Computed properties of SbPS3 (Pmn21)

This crystal was modelled from Sb2S3 (Pmn21) by replacing 50% of the Sb by P in an ordered pattern.

VASP relaxed the cell in r2SCAN+D3(BJ), with PBE PAW potentials (P, S, Sb), a 450 eV cutoff, Gaussian smearing of 0.02 eV. That geometry also served for the hybrid HSE06+D3(BJ) (VASP). A copy was also relaxed with rev-vdW-DF2 (VASP).

Computing times, on virtual CPUs of a shared AMD EPYC server
Method | k-points | One run
r2SCAN+D3(BJ) (VASP) | 6×2×2 | not given
r2SCAN+D3(BJ) (GPAW) | 6×2×2 | 30 min on 8 CPUs
rev-vdW-DF2 (VASP) | 6×2×2 | not given
r2SCAN+D4 (VASP) | 6×2×2 | not given
TM (VASP) | 6×2×2 | not given
HSE06+D3(BJ) (VASP) | 3×1×1 | not given
HSEsol (VASP) | 3×1×1 | not given
One run is the wall time to compute the 20-atom cell from scratch, at fixed geometry with those k-points, plus any analysis of its bands, orbitals and charges, which differs between methods.

A machine-learned potential finds that this structure, once disturbed, distorts and gains at least 50 meV per atom. Spin-orbit coupling is left out of the properties listed below, though the crystal holds Sb. The formation energy's elemental references include orthorhombic P and the S8 molecule.

The crystal is orthorhombic (Pmn21). Its primitive cell in fractional coordinates:
a, b, c = 3.571, 11.258, 11.453 Å; α, β, γ = 90°, 90°, 90°
S 0 0.1 0.4029
S 0.5 0.9 0.9029
S 0 0.3098 0.0825
S 0.5 0.6902 0.5825
S 0 0.4636 0.7589
S 0.5 0.5364 0.2589
S 0 0.6402 0.0454
S 0.5 0.3598 0.5454
S 0 0.7967 0.3541
S 0.5 0.2033 0.8541
S 0 0.9318 0.6328
S 0.5 0.0682 0.1328
P 0 0.1369 0.007
P 0.5 0.8631 0.507
P 0 0.307 0.6576
P 0.5 0.693 0.1576
Sb 0 0.5963 0.4285
Sb 0.5 0.4037 0.9285
Sb 0 0.7905 0.8027
Sb 0.5 0.2095 0.3027

Method | Band gap (eV) | Formation energy (eV/atom) | Volume per atom (Å³) | Harmonic-mean electron mass (m_e)
r2SCAN+D3(BJ) | 0.88 | −0.185 | 23.02 | 1.058
HSE06+D3(BJ) | 1.32 | n/a | n/a | n/a
rev-vdW-DF2 | 0.93 | −0.221 | 22.63 | 0.682

In r2SCAN+D3(BJ) the gap is indirect; the valence edge is mainly S p; the conduction edge is mainly P p and S p.